Relaxed structures: HgSnSeTe

Hydrostatic pressure was applied to HgSnSeTe. The atoms and the lattice relaxed at each pressure.

HgSnSeTe (Ima2), unstable to distortion according to a learned potential, relaxed in PBE (GPAW):
{"group": "Ima2", "cell": {"a": 7.238, "b": 7.666, "c": 8.58}, "sites": [["Hg", "4a", 0, 0, 0.7402], ["Se", "4b", 0.25, 0.1987, 0.9003], ["Sn", "4a", 0, 0, 0.3168], ["Te", "4b", 0.25, 0.7127, 0.0427]]}

HgSnSeTe (Ima2), unstable to distortion according to a learned potential, relaxed in TPSS (VASP):
{"group": "Ima2", "cell": {"a": 7.22, "b": 7.512, "c": 8.148}, "sites": [["Hg", "4a", 0, 0, 0.2468], ["Se", "4b", 0.25, 0.7088, 0.9164], ["Sn", "4a", 0, 0, 0.7891], ["Te", "4b", 0.25, 0.2188, 0.0476]]}

HgSnSeTe (Ima2), at 1.5 GPa, relaxed in PBE (GPAW):
{"group": "Ima2", "cell": {"a": 7.185, "b": 7.444, "c": 8.254}, "sites": [["Hg", "4a", 0, 0, 0.7418], ["Se", "4b", 0.25, 0.2072, 0.9111], ["Sn", "4a", 0, 0, 0.2968], ["Te", "4b", 0.25, 0.7245, 0.0503]]}

HgSnSeTe (Ima2), at 1.5 GPa, relaxed in TPSS (VASP):
{"group": "Ima2", "cell": {"a": 7.153, "b": 7.456, "c": 7.939}, "sites": [["Hg", "4a", 0, 0, 0.7516], ["Se", "4b", 0.25, 0.2113, 0.9246], ["Sn", "4a", 0, 0, 0.2777], ["Te", "4b", 0.25, 0.7167, 0.0461]]}

HgSnSeTe (Ima2), at 3 GPa, relaxed in PBE (GPAW):
{"group": "Ima2", "cell": {"a": 7.134, "b": 7.384, "c": 8.054}, "sites": [["Hg", "4a", 0, 0, 0.7461], ["Se", "4b", 0.25, 0.2105, 0.9176], ["Sn", "4a", 0, 0, 0.2869], ["Te", "4b", 0.25, 0.724, 0.0493]]}

HgSnSeTe (Ima2), at 3 GPa, relaxed in TPSS (VASP):
{"group": "Ima2", "cell": {"a": 7.097, "b": 7.438, "c": 7.743}, "sites": [["Hg", "4a", 0, 0, 0.2581], ["Se", "4b", 0.25, 0.7123, 0.9337], ["Sn", "4a", 0, 0, 0.7644], ["Te", "4b", 0.25, 0.2105, 0.0438]]}

HgSnSeTe (Ima2), at 6 GPa, relaxed in PBE (GPAW):
{"group": "Ima2", "cell": {"a": 7.032, "b": 7.336, "c": 7.731}, "sites": [["Hg", "4a", 0, 0, 0.7545], ["Se", "4b", 0.25, 0.2134, 0.9297], ["Sn", "4a", 0, 0, 0.2712], ["Te", "4b", 0.25, 0.7169, 0.0446]]}

HgSnSeTe (Ima2), at 6 GPa, relaxed in TPSS (VASP):
{"group": "Ima2", "cell": {"a": 6.953, "b": 7.477, "c": 7.474}, "sites": [["Hg", "4a", 0, 0, 0.2668], ["Se", "4b", 0.25, 0.7073, 0.9592], ["Sn", "4a", 0, 0, 0.7321], ["Te", "4b", 0.25, 0.1975, 0.0419]]}
